Crystal record: KLi2MnO3 (Cmcm)

The starting structure is that of KNa2GaO3 (Pnma), with Ga replaced by Mn, and Na replaced by Li.

Method
VASP relaxed the atoms and the lattice in PBE+U, with PBE PAW potentials (Li_sv, O, K_sv, Mn_pv), a 520 eV cutoff, Gaussian smearing of 0.05 eV, U = 3.9 eV on Mn d and 4×4×3 k-points along the computed cell's own vectors. r2SCAN was run once at that geometry, with no U, from the same starting spins. The spins are collinear and spin–orbit coupling is left out, so no moment has an orbital part. An atom's moment is the part within a sphere round it, so the atoms' moments needn't add up to the cell's. In a test, such moments on V to Ni lay typically 0.2 to 0.4 μB from measured ordered moments. In a test, a search of spin orders like the one below ended with antiparallel spins for three in four known antiferromagnets, and with parallel ones for seven in eight ferromagnets.

Computing times, on virtual CPUs of a shared Intel Xeon server
Method | k-points | Work | Runs | Total CPU time
PBE+U (VASP) | 4×4×3 | 1 cell of 28 atoms, relaxed | 8 | 3.3 h
r2SCAN (VASP) | 4×4×3 | 1 cell of 28 atoms, fixed geometry | 1 | 64 min
A total includes any relaxation, mostly from another method's geometry, and further runs for band edges, spin states, other properties or references, whose cells and meshes can differ.

A machine-learned potential finds that the relaxed structure, once disturbed, distorts and gains about 37 meV per atom or more. The atoms moved far, or the cell changed much in shape, as it relaxed. So its bonds may not be those of the starting structure. The PBE+U formation energy is against the pure elements, each relaxed by the same method but with no U on Mn. It includes the fitted corrections of Wang et al. (2021) that the Materials Project uses: −0.687 eV for each O and −1.668 eV for each Mn. In a test on known compounds, such values lay typically 0.05 eV per atom from measured enthalpies, and over 0.18 in one case of ten. It doesn't show whether the crystal is stable against other compounds.

Structure
The crystal is orthorhombic (Cmcm). Its 28-atom cell in extended XYZ format, in Å:
28
Lattice="6.7734 0 0 0 6.2155 0 0 0 8.511" pbc="T T T"
Li 3.387 3.108 2.276
Li 0 3.108 6.531
Li 0 3.108 1.98
Li 3.387 0 2.276
Li 3.387 3.108 6.235
Li 3.387 0 6.235
Li 0 0 6.531
Li 0 0 1.98
O 0.962 1.554 5.74
O 0 3.108 0
O 0 0 0
O 4.348 1.554 1.484
O 2.425 4.662 7.027
O 0.962 1.554 2.771
O 5.812 4.662 5.74
O 2.425 4.662 1.484
O 3.387 0 4.256
O 3.387 3.108 4.256
O 5.812 4.662 2.771
O 4.348 1.554 7.027
K 1.292 4.662 4.256
K 2.095 1.554 0
K 5.481 1.554 4.256
K 4.679 4.662 0
Mn 2.074 1.554 4.256
Mn 5.46 1.554 0
Mn 1.313 4.662 0
Mn 4.7 4.662 4.256

Spin moments in μB, in the same order of atoms:
PBE+U: 0.00 0.00 0.00 0.00 0.00 0.00 0.00 0.00 −0.03 0.00 0.00 −0.03 0.03 −0.03 0.03 0.03 0.00 0.00 0.03 −0.03 0.00 0.00 0.00 0.00 3.75 3.75 −3.75 −3.75
r2SCAN: 0.00 0.00 0.00 0.00 0.00 0.00 0.00 0.00 0.02 0.00 0.00 0.02 −0.02 0.02 −0.02 −0.02 0.00 0.00 −0.02 0.02 0.00 0.00 0.00 0.00 3.54 3.54 −3.54 −3.54

Results
Property | Method and value
Net spin moment of the 28-atom cell | PBE+U gives 0.00 μB, r2SCAN gives 0.00 μB
Formation energy | PBE+U gives −1.882 eV/atom
Volume | PBE+U gives 12.80 Å³ per atom

In PBE+U the state given has antiparallel spins that cancel, and a gap at the computed k-points. Its spins started with sizes of 5 μB on Mn. The crystal was first relaxed from a start with parallel spins, and two other patterns of signs were then tried at that geometry. The lower lay 50 meV per atom of Mn below the first state, so it was relaxed in its turn and is the one given. The first had parallel spins, with a net moment of 16.00 μB for this cell. An order that wasn't tried may lie lower. The relaxation kept the symmetry of the atoms and their starting spins. Any distortions of under 0.02 Å were then averaged out. The crystal started in the space group Pnma and ended in Cmcm. That change may belong to this one state at 0 K, and need not be seen in a sample.